Relaxed structures: MnZnTe2

The outermost plane of Te on both faces of a (10-10) film of MnZnTe2 was replaced by S or Se. The film has 12 atoms in its cell. They relaxed, at the in-plane lattice that an earlier step gave it.

A (10-10) film of MnZnTe2, about 11 Å thick, spin-polarized, relaxed in PBE (VASP):
12
Lattice="4.1177 0 0 0 6.6221 0 0 0 22.4756" pbc="T T F"
Te 0 4.976 6.397
Zn 2.059 3.589 7.725
Mn 2.059 6.443 7.772
Te 0 1.62 8.692
Te 2.059 4.958 10.184
Mn 0 0 11.238
Zn 0 3.311 11.238
Te 2.059 1.665 12.292
Te 0 5.002 13.784
Mn 2.059 0.179 14.704
Zn 2.059 3.033 14.75
Te 0 1.646 16.079

A (10-10) film of MnZnTe2, about 11 Å thick, with S for the outermost Te, spin-polarized, relaxed in PBE (VASP):
12
Lattice="4.1177 0 0 0 6.6221 0 0 0 22.7049" pbc="T T F"
S 0 4.832 6.846
Mn 2.059 5.445 7.581
Zn 2.059 2.936 8.239
Te 0 1.393 8.868
Te 2.059 4.972 10.27
Mn 0 0 11.352
Zn 0 3.311 11.352
Te 2.059 1.65 12.435
Te 0 5.229 13.837
Zn 2.059 3.686 14.466
Mn 2.059 1.177 15.124
S 0 1.79 15.859

A (10-10) film of MnZnTe2, about 11 Å thick, with Se for the outermost Te, spin-polarized, relaxed in PBE (VASP):
12
Lattice="4.1177 0 0 0 6.6221 0 0 0 22.7049" pbc="T T F"
Se 0 4.869 6.792
Mn 2.059 6.264 7.805
Zn 2.059 3.464 7.922
Te 0 1.552 8.75
Te 2.059 4.948 10.32
Mn 0 0 11.352
Zn 0 3.311 11.352
Te 2.059 1.674 12.385
Te 0 5.07 13.955
Zn 2.059 3.158 14.783
Mn 2.059 0.358 14.899
Se 0 1.753 15.913
